Nb2Ti2CN3 (Cmmm)

This crystal was derived from Nb2V2CN3 (Cmmm; itself made from NbN by substitution) by replacing V by Ti.

Method
We optimised the atoms and lattice with plane-wave PBEsol in VASP, keeping the symmetry. For comparison we relaxed it with the machine-learned potential PET-MAD-S 1.6.

Computing times, on virtual CPUs of a shared server
Method | k-points | Work | Runs | Total CPU time
PBEsol (VASP) | 8×8×13 | 6 cells of 8 atoms, relaxed | 40 | 1.7 h
r2SCAN (VASP) | 8×8×13 | 6 cells of 8 atoms, fixed geometry | 16 | 64 min
PET-MAD-S 1.6 | n/a | 6 cells of 8 atoms, relaxed, some with phonons and elastic constants | 178 | 1.1 min
This crystal was computed as one of a series. A total includes any relaxation, mostly from another method's geometry, and further runs for band edges, spin states, other properties or references, whose cells and meshes can differ.

The formation energy's elemental references include diamond-cubic C. The density of states is a broadened average over interpolated bands, and can be 20% or more from the value at the Fermi level itself.

Structure
data_Nb2Ti2CN3
_symmetry_space_group_name_H-M 'Cmmm'
_symmetry_Int_Tables_number 65
_cell_length_a 6.103
_cell_length_b 8.659
_cell_length_c 3.058
_cell_angle_alpha 90
_cell_angle_beta 90
_cell_angle_gamma 90
loop_
_atom_site_label
_atom_site_fract_x
_atom_site_fract_y
_atom_site_fract_z
C1 0 0 0.5
N1 0.25 0.25 0
N2 0 0.5 0.5
Ti1 0.2457 0 0
Nb1 0 0.2429 0.5

Stability
At 0 K, PET-MAD-S 1.6 finds it unstable, with imaginary vibration in a supercell of 64 atoms (down to 93i cm⁻¹).

Properties
Property | PBEsol | PET-MAD-S 1.6
Formation energy (eV/atom) | −1.399 | −1.422
Volume per atom (Å³) | 10.10 | 10.40
Bulk modulus (GPa) | n/a | 279
Density of states at E_F (states/eV per atom) | 0.39 | n/a

It has no band gap in PBEsol, and the states at the Fermi level are mainly Ti d and Nb d.